Relaxed structures: C4Si

Films of C4Si with (10-11) faces were cut to different thicknesses. Each has the bulk's composition, and bare surfaces. Indices refer to the conventional cell of the ordered crystal (R-3m). On the cubic axes of the simpler crystal in which Si and C aren't told apart, (10-11) is of the type {733}. The in-plane lattice was held at the bulk's, and all atoms relaxed.

The (10-11) surface of C4Si (R-3m), 4.8 Å film, relaxed in PBEsol:
20
Lattice="11.5345 0 0 -0.3297 2.7381 0 0 0 17.4115" pbc="T T F"
Si 8.472 2.409 6.143
C 6.684 2.194 6.609
C 6.242 0.752 6.833
C -0.117 1.375 7.064
C 1.218 1.536 7.063
C 10.565 2.661 7.235
C 4.92 0.592 7.394
C 4.176 1.892 7.665
C 9.298 2.509 7.921
Si 2.475 1.687 8.355
Si 9.06 1.091 9.057
C 2.236 0.269 9.49
C 7.358 0.886 9.746
C 6.615 2.185 10.017
C 0.97 0.117 10.176
C 10.317 1.242 10.349
C 0.117 1.403 10.348
C 5.292 2.026 10.579
C 4.851 0.584 10.803
Si 3.063 0.369 11.268

The (10-11) surface of C4Si (R-3m), 7.1 Å film, relaxed in PBEsol:
30
Lattice="11.5345 0 0 -0.3297 2.7381 0 0 0 19.7941" pbc="T T F"
Si 8.528 2.416 6.314
C 6.683 2.194 6.568
C 6.206 0.747 6.693
C 1.083 1.519 6.666
C 4.828 0.581 7.128
C -0.018 1.387 7.385
C 4.064 1.878 7.38
Si 2.317 1.668 8.016
C 10.84 2.694 8.037
C 9.352 2.515 8.065
C 1.945 0.234 9.133
Si 8.948 1.077 9.075
C 0.447 0.054 9.473
C 7.184 0.865 9.451
C 6.439 2.164 9.667
C 5.095 2.002 10.127
C 4.68 0.564 10.343
C -0.118 1.375 10.322
Si 2.916 0.351 10.719
C 9.92 1.194 10.661
C 2.182 1.652 11.729
C 0.695 1.473 11.757
Si 9.218 2.499 11.778
C 0.348 0.042 12.409
C 7.471 2.288 12.414
C 7.036 0.847 12.666
C 5.658 0.681 13.101
C 10.451 2.647 13.128
C 4.852 1.973 13.226
Si 3.006 1.751 13.48

The (10-11) surface of C4Si (R-3m), 9.5 Å film, relaxed in PBEsol:
40
Lattice="11.5345 0 0 -0.3297 2.7381 0 0 0 22.1767" pbc="T T F"
Si 8.487 2.411 6.199
C 1.528 1.573 6.845
C 6.863 2.215 7.069
C 0.302 1.425 7.36
C 6.484 0.781 7.587
C 9.551 2.539 7.801
C 11.054 2.72 7.918
C 5.081 0.612 8.012
Si 2.523 1.693 8.341
C 4.424 1.922 8.544
Si 9.019 1.086 8.733
C 7.148 0.861 9.143
C 2.015 0.243 9.308
C 0.513 0.062 9.512
C 6.532 2.175 9.904
C 4.988 1.99 10.063
C 9.885 1.19 10.338
C -0.129 1.373 10.311
C 4.718 0.568 10.829
Si 2.824 0.34 10.922
C 7.146 2.249 11.348
Si 9.04 2.477 11.255
C 1.979 1.627 11.839
C 0.459 1.444 11.865
C 6.876 0.828 12.114
C 5.332 0.642 12.273
C 0.147 0.018 12.665
C 9.849 2.575 12.868
C 4.716 1.957 13.033
Si 2.845 1.731 13.444
C 7.44 0.896 13.633
Si 9.341 1.125 13.836
C 6.783 2.206 14.165
C 0.81 0.098 14.259
C 2.313 0.279 14.376
C 5.38 2.037 14.59
C 0.028 1.392 14.816
C 5.001 0.602 15.108
C 10.336 1.245 15.331
Si 3.377 0.407 15.978
